Crystal record: Sr5Co2V3O14 (P-3m1)

The starting structure is that of Ba5V5O14 (P-3m1), with the V on one of its sites replaced by Co, and Ba replaced by Sr.

Method
VASP relaxed the atoms and the lattice in PBE+U, with PBE PAW potentials (O, V_pv, Co, Sr_sv), a 520 eV cutoff, Gaussian smearing of 0.05 eV, U = 3.25 eV on V d, U = 3.32 eV on Co d and 5×5×2 k-points along the computed cell's own vectors. r2SCAN was run once at that geometry, with no U, from the same starting spins. The spins are collinear and spin–orbit coupling is left out, so no moment has an orbital part. An atom's moment is the part within a sphere round it, so the atoms' moments needn't add up to the cell's. In a test, such moments on V to Ni lay typically 0.2 to 0.4 μB from measured ordered moments. In a test, a search of spin orders like the one below ended with antiparallel spins for three in four known antiferromagnets, and with parallel ones for seven in eight ferromagnets.

Computing times, on virtual CPUs of a shared server
Method | k-points | Work | Runs | Total CPU time
PBE+U (VASP) | 5×5×2 | 1 cell of 24 atoms, relaxed | 40 | 67 h
r2SCAN (VASP) | 5×5×2 | 1 cell of 24 atoms, fixed geometry | 1 | 2.3 h
A total includes any relaxation, mostly from another method's geometry, and further runs for band edges, spin states, other properties or references, whose cells and meshes can differ.

A machine-learned potential finds that the relaxed structure, once disturbed, distorts and gains about 9 meV per atom or more. The PBE+U formation energy is against the pure elements, each relaxed by the same method but with no U on V or Co. It includes the fitted corrections of Wang et al. (2021) that the Materials Project uses: −0.687 eV for each O, −1.700 eV for each V and −1.638 eV for each Co. In a test on known compounds, such values lay typically 0.05 eV per atom from measured enthalpies, and over 0.18 in one case of ten. It doesn't show whether the crystal is stable against other compounds.

Structure
The crystal is trigonal (P-3m1). Its 24-atom cell in fractional coordinates:
a, b, c = 5.713, 5.713, 11.751 Å; α, β, γ = 90°, 90°, 120°
O 0.8408 0.1592 0.9002
O 0.8408 0.6817 0.9002
O 0.3183 0.1592 0.9002
O 0.6817 0.8408 0.0998
O 0.1592 0.3183 0.0998
O 0.1592 0.8408 0.0998
O 0.832 0.168 0.3268
O 0.832 0.664 0.3268
O 0.336 0.168 0.3268
O 0.664 0.832 0.6732
O 0.3333 0.6667 0.4738
O 0.6667 0.3333 0.5262
O 0.168 0.336 0.6732
O 0.168 0.832 0.6732
V 0 0 0
V 0.6667 0.3333 0.3806
V 0.3333 0.6667 0.6194
Co 0 0 0.7853
Co 0 0 0.2147
Sr 0.6667 0.3333 0.0618
Sr 0.3333 0.6667 0.9382
Sr 0.6667 0.3333 0.7469
Sr 0.3333 0.6667 0.2531
Sr 0 0 0.5

Spin moments in μB, in the same order of atoms:
PBE+U: 0.06 0.06 0.06 0.06 0.06 0.06 0.01 0.01 0.01 0.01 0.00 0.00 0.01 0.01 −0.88 0.07 0.07 2.62 2.62 0.01 0.01 0.00 0.00 0.00
r2SCAN: 0.07 0.07 0.07 0.07 0.07 0.07 0.03 0.03 0.03 0.03 0.00 0.00 0.03 0.03 −0.55 0.00 0.00 2.47 2.47 0.01 0.01 0.00 0.00 0.00

Results
Net spin moment of the 24-atom cell: PBE+U gives 5.00 μB, r2SCAN gives 5.00 μB
Formation energy: PBE+U gives −2.691 eV/atom
Volume: PBE+U gives 13.84 Å³ per atom

In PBE+U the state given has antiparallel spins that don't cancel, and a gap at the computed k-points. Its spins started with sizes of 3 μB on V and 4 μB on Co. The crystal was first relaxed from a start with parallel spins, and two other patterns of signs were then tried at that geometry. The first state is the one given. The nearest other had antiparallel spins that don't cancel, with a net moment of 5.00 μB for this cell, and lay 281 meV per atom of Co or V above it. An order that wasn't tried may lie lower. The same was done from low starting moments on Co, which ended 38 meV per atom higher, with up to 1.0 μB on Co. The relaxation kept the symmetry of the atoms and their starting spins. Any distortions of under 0.02 Å were then averaged out.